Fe3Co10Pd (P3m1)

This crystal was derived from Fe3Co10Ni (P3m1; itself made from Co by substitution) by replacing Ni by Pd.

Method
The geometry is from PBEsol (420 eV cutoff) under symmetry constraints. Single-point runs followed with r2SCAN. Values from the machine-learned potential SevenNet-l3i5 follow a separate relaxation.

Computing times, on virtual CPUs of a shared Intel Xeon (Granite Rapids) server
Method | k-points | One run
PBEsol | 15×15×1 | 89 s on 8 CPUs
r2SCAN | 15×15×1 | 6.3 min on 2 CPUs
SevenNet-l3i5 | n/a | 1.2 s on 1 CPU
One run is the wall time to compute the 14-atom cell from scratch, at fixed geometry with those k-points, plus any analysis of its bands, orbitals and charges, which differs between methods.

The density of states is a broadened average over interpolated bands, and can be 20% or more from the value at the Fermi level itself. The spins were started parallel, and another order may lie lower.

Structure
The crystal is trigonal (P3m1). Its primitive cell in extended XYZ format, in Å:
14
Lattice="2.4924 0 0 -1.2462 2.1585 0 0 0 28.3856" pbc="T T T"
Fe 1.246 0.72 3.017
Fe 0 1.439 9.071
Fe 0 1.439 21.434
Co 0 1.439 0.976
Co 0 1.439 5.066
Co 1.246 0.72 7.019
Co 1.246 0.72 11.093
Co 0 1.439 13.072
Co 1.246 0.72 15.004
Co 1.246 0.72 19.429
Co 1.246 0.72 23.467
Co 0 1.439 25.43
Co 1.246 0.72 27.402
Pd 0 1.439 17.22

Properties
Property | Method and value
Formation energy (eV/atom) | PBEsol gives 0.083, SevenNet-l3i5 gives 0.085
Spin moment per atom (μB) | PBEsol gives 1.65, r2SCAN gives 1.82
Volume per atom (Å³) | PBEsol gives 10.91, SevenNet-l3i5 gives 10.79
Bulk modulus (GPa) | SevenNet-l3i5 gives 149
Density of states within 0.4 eV of E_F (states/eV per atom) | PBEsol gives 1.19, r2SCAN gives 0.85

It has no band gap in PBEsol, and the states at the Fermi level are mainly Co d and Fe d.

Stability
At 0 K, SevenNet-l3i5 finds no imaginary vibration at the zone centre. In PBEsol it is unstable against its elements.